Relaxed structures: In6PAs4Sb

Biaxial strain was applied to In6PAs4Sb in the (001) plane. Positive strain is tensile. Indices refer to the conventional cell of the ordered crystal (Pm). The atoms and the rest of the lattice relaxed, so that the only stress is the imposed one.

In6PAs4Sb (Pm), -2% biaxial strain in the (001) plane, relaxed in r2SCAN (VASP):
{"group": "Pm", "cell": {"a": 7.385, "b": 4.261, "c": 10.786, "beta": 90.05}, "sites": [["As", "1a", 0.6613, 0, 0.3347], ["As", "1b", 0.1729, 0.5, 0.3444], ["As", "1b", 0.4973, 0.5, 0.9981], ["As", "1b", 0.8318, 0.5, 0.6612], ["In", "1a", 0.0008, 0, 0.265], ["In", "1a", 0.3443, 0, 0.9047], ["In", "1a", 0.6583, 0, 0.5798], ["In", "1b", 0.1754, 0.5, 0.5897], ["In", "1b", 0.4993, 0.5, 0.2447], ["In", "1b", 0.8204, 0.5, 0.9049], ["P", "1a", 0.336, 0, 0.6675], ["Sb", "1a", 0.0021, 0, 0.0054]]}

In6PAs4Sb (Pm), -2% biaxial strain in the (001) plane, relaxed in PBE (VASP):
{"group": "Pm", "cell": {"a": 7.472, "b": 4.315, "c": 10.909, "beta": 90.07}, "sites": [["As", "1a", 0.6615, 0, 0.3349], ["As", "1b", 0.1727, 0.5, 0.3441], ["As", "1b", 0.497, 0.5, 0.9979], ["As", "1b", 0.832, 0.5, 0.6615], ["In", "1a", 0.0008, 0, 0.2646], ["In", "1a", 0.3441, 0, 0.9043], ["In", "1a", 0.6581, 0, 0.5804], ["In", "1b", 0.1759, 0.5, 0.5897], ["In", "1b", 0.4995, 0.5, 0.2449], ["In", "1b", 0.8205, 0.5, 0.9054], ["P", "1a", 0.3359, 0, 0.6673], ["Sb", "1a", 0.0022, 0, 0.005]]}

In6PAs4Sb (Pm), -1% biaxial strain in the (001) plane, relaxed in r2SCAN (VASP):
{"group": "Pm", "cell": {"a": 7.46, "b": 4.305, "c": 10.721, "beta": 90.05}, "sites": [["As", "1a", 0.6618, 0, 0.3339], ["As", "1b", 0.1723, 0.5, 0.3434], ["As", "1b", 0.4973, 0.5, 0.9975], ["As", "1b", 0.8318, 0.5, 0.6604], ["In", "1a", 0.0007, 0, 0.2654], ["In", "1a", 0.3446, 0, 0.9056], ["In", "1a", 0.6585, 0, 0.5807], ["In", "1b", 0.1753, 0.5, 0.5905], ["In", "1b", 0.4993, 0.5, 0.2459], ["In", "1b", 0.8201, 0.5, 0.906], ["P", "1a", 0.3361, 0, 0.6667], ["Sb", "1a", 0.0021, 0, 0.004]]}

In6PAs4Sb (Pm), -1% biaxial strain in the (001) plane, relaxed in PBE (VASP):
{"group": "Pm", "cell": {"a": 7.549, "b": 4.359, "c": 10.846, "beta": 90.07}, "sites": [["As", "1a", 0.6617, 0, 0.3341], ["As", "1b", 0.1721, 0.5, 0.3432], ["As", "1b", 0.4972, 0.5, 0.9972], ["As", "1b", 0.8319, 0.5, 0.6609], ["In", "1a", 0.0006, 0, 0.2651], ["In", "1a", 0.3446, 0, 0.905], ["In", "1a", 0.6582, 0, 0.5813], ["In", "1b", 0.1757, 0.5, 0.5904], ["In", "1b", 0.4993, 0.5, 0.246], ["In", "1b", 0.8205, 0.5, 0.9066], ["P", "1a", 0.3359, 0, 0.6664], ["Sb", "1a", 0.0024, 0, 0.0037]]}

In6PAs4Sb (Pm), +1% biaxial strain in the (001) plane, relaxed in r2SCAN (VASP):
{"group": "Pm", "cell": {"a": 7.611, "b": 4.392, "c": 10.597, "beta": 90.05}, "sites": [["As", "1a", 0.6625, 0, 0.3324], ["As", "1b", 0.1715, 0.5, 0.3415], ["As", "1b", 0.4974, 0.5, 0.9963], ["As", "1b", 0.8318, 0.5, 0.6591], ["In", "1a", 0.0006, 0, 0.2663], ["In", "1a", 0.345, 0, 0.9073], ["In", "1a", 0.6587, 0, 0.5825], ["In", "1b", 0.1753, 0.5, 0.5917], ["In", "1b", 0.4995, 0.5, 0.2482], ["In", "1b", 0.8197, 0.5, 0.9081], ["P", "1a", 0.3362, 0, 0.6652], ["Sb", "1a", 0.0019, 0, 0.0013]]}

In6PAs4Sb (Pm), +1% biaxial strain in the (001) plane, relaxed in PBE (VASP):
{"group": "Pm", "cell": {"a": 7.701, "b": 4.447, "c": 10.725, "beta": 90.07}, "sites": [["As", "1a", 0.6625, 0, 0.3327], ["As", "1b", 0.1712, 0.5, 0.3414], ["As", "1b", 0.4972, 0.5, 0.9961], ["As", "1b", 0.8318, 0.5, 0.6596], ["In", "1a", 0.0005, 0, 0.2659], ["In", "1a", 0.3449, 0, 0.9067], ["In", "1a", 0.6585, 0, 0.5829], ["In", "1b", 0.1757, 0.5, 0.5916], ["In", "1b", 0.4995, 0.5, 0.2482], ["In", "1b", 0.8199, 0.5, 0.9086], ["P", "1a", 0.3361, 0, 0.6651], ["Sb", "1a", 0.0022, 0, 0.0011]]}

In6PAs4Sb (Pm), +2% biaxial strain in the (001) plane, relaxed in r2SCAN (VASP):
{"group": "Pm", "cell": {"a": 7.686, "b": 4.435, "c": 10.536, "beta": 90.05}, "sites": [["As", "1a", 0.6627, 0, 0.3317], ["As", "1b", 0.1711, 0.5, 0.3406], ["As", "1b", 0.4975, 0.5, 0.9957], ["As", "1b", 0.8317, 0.5, 0.6584], ["In", "1a", 0.0006, 0, 0.2668], ["In", "1a", 0.3451, 0, 0.9083], ["In", "1a", 0.6588, 0, 0.5834], ["In", "1b", 0.1753, 0.5, 0.5923], ["In", "1b", 0.4995, 0.5, 0.2492], ["In", "1b", 0.8196, 0.5, 0.9091], ["P", "1a", 0.3363, 0, 0.6645], ["Sb", "1a", 0.0018, 0, 0]]}

In6PAs4Sb (Pm), +2% biaxial strain in the (001) plane, relaxed in PBE (VASP):
{"group": "Pm", "cell": {"a": 7.777, "b": 4.491, "c": 10.668, "beta": 90.07}, "sites": [["As", "1a", 0.6628, 0, 0.3321], ["As", "1b", 0.171, 0.5, 0.3405], ["As", "1b", 0.4974, 0.5, 0.9955], ["As", "1b", 0.8318, 0.5, 0.6589], ["In", "1a", 0.0005, 0, 0.2664], ["In", "1a", 0.3449, 0, 0.9077], ["In", "1a", 0.6584, 0, 0.5838], ["In", "1b", 0.1758, 0.5, 0.5921], ["In", "1b", 0.4996, 0.5, 0.2491], ["In", "1b", 0.8197, 0.5, 0.9094], ["P", "1a", 0.3362, 0, 0.6646], ["Sb", "1a", 0.0019, 0, 0.9999]]}

In6PAs4Sb (Pm), +2% biaxial strain in the (001) plane, other dimensions held, relaxed in r2SCAN (VASP):
{"group": "Pm", "cell": {"a": 7.686, "b": 4.435, "c": 10.658, "beta": 90.03}, "sites": [["As", "1a", 0.6627, 0, 0.3325], ["As", "1b", 0.1712, 0.5, 0.3412], ["As", "1b", 0.4975, 0.5, 0.9961], ["As", "1b", 0.8316, 0.5, 0.6594], ["In", "1a", 0.0006, 0, 0.266], ["In", "1a", 0.345, 0, 0.9075], ["In", "1a", 0.6589, 0, 0.5829], ["In", "1b", 0.1753, 0.5, 0.5915], ["In", "1b", 0.4996, 0.5, 0.2486], ["In", "1b", 0.8196, 0.5, 0.9085], ["P", "1a", 0.3363, 0, 0.6652], ["Sb", "1a", 0.0018, 0, 0.0007]]}

In6PAs4Sb (Pm), +2% biaxial strain in the (001) plane, other dimensions held, relaxed in PBE (VASP):
{"group": "Pm", "cell": {"a": 7.777, "b": 4.491, "c": 10.783, "beta": 90.07}, "sites": [["As", "1a", 0.6628, 0, 0.3328], ["As", "1b", 0.171, 0.5, 0.341], ["As", "1b", 0.4974, 0.5, 0.9959], ["As", "1b", 0.8317, 0.5, 0.6598], ["In", "1a", 0.0005, 0, 0.2657], ["In", "1a", 0.3448, 0, 0.907], ["In", "1a", 0.6585, 0, 0.5833], ["In", "1b", 0.1757, 0.5, 0.5915], ["In", "1b", 0.4996, 0.5, 0.2486], ["In", "1b", 0.8198, 0.5, 0.909], ["P", "1a", 0.3362, 0, 0.6651], ["Sb", "1a", 0.0019, 0, 0.0005]]}
